Crystal record: CdSc2Ni (P4/mmm)

CdSc2Ni was modelled from MgSc2Ni (P4/mmm) by replacing Mg by Cd.

How was it computed?
VASP relaxed the cell in r2SCAN, with PBE PAW potentials (Sc_sv, Ni, Cd), a 520 eV cutoff, Gaussian smearing of 0.1 eV. A copy was also relaxed with PBEsol (VASP), the machine-learned potential MACE-MPA-0 and BEEF-vdW (VASP).

Computing times, on virtual CPUs of a shared Intel Xeon server
Method | k-points | One run
r2SCAN (VASP) | 13×13×6 | not given
PBEsol (VASP) | 13×13×6 | not given
BEEF-vdW (VASP) | 13×13×6 | not given
MACE-MPA-0 | n/a | under 1 s on 1 CPU
PBEsol+DMFT (w2dynamics) | 14×14×6 | 6.1 min on 8 CPUs
One run is the wall time to compute the 4-atom cell from scratch, at fixed geometry with those k-points, plus any analysis of its bands, orbitals and charges, which differs between methods. DMFT's k-points and times are for primitive cells, which can have fewer atoms, and one run covers its bands and all the iterations of its loop.

The properties listed below are for a state with no moment on Ni. The Fermi velocity is from interpolated bands, which at times puts it 10 to 20% too low. BEEF-vdW is a GGA with nonlocal correlation for dispersion forces, fitted with surface chemistry in mind. The density of states is a broadened average over interpolated bands, and can be 20% or more from the value at the Fermi level itself.

Where are the atoms?
The crystal is tetragonal (P4/mmm). Its primitive cell in extended XYZ format, in Å:
4
Lattice="3.2278 0 0 0 3.2278 0 0 0 7.201" pbc="T T T"
Cd 1.614 1.614 0
Sc 0 0 2.086
Sc 0 0 5.115
Ni 1.614 1.614 3.6

What does the calculation predict?
Property | Method and value
Formation energy (eV/atom) | r2SCAN gives −0.410, PBEsol gives −0.412, MACE-MPA-0 gives −0.405, BEEF-vdW gives −0.388
Volume per atom (Å³) | r2SCAN gives 18.76, PBEsol gives 18.20, MACE-MPA-0 gives 19.05, BEEF-vdW gives 19.29
Bulk modulus (GPa) | MACE-MPA-0 gives 76
Density of states at E_F (states/eV per atom) | r2SCAN gives 0.67, PBEsol gives 0.72, BEEF-vdW gives 0.77
Mean Fermi velocity (10⁵ m/s) | r2SCAN gives 4.6, PBEsol gives 4.2, BEEF-vdW gives 4.1

It has no band gap in r2SCAN, and the states at the Fermi level are mainly Sc d and Ni d. Dynamical mean-field theory (PBEsol+DMFT in w2dynamics; U = 8.5 eV and J = 0.93 eV on Ni d) describes the paramagnet at 600 K. Such results depend on U and J. The paramagnet is a Fermi liquid. It has a mass enhancement of 1.1 and no large unscreened d moment.

What is known of its stability?
At 0 K, MACE-MPA-0 finds no imaginary vibration in a supercell of 64 atoms.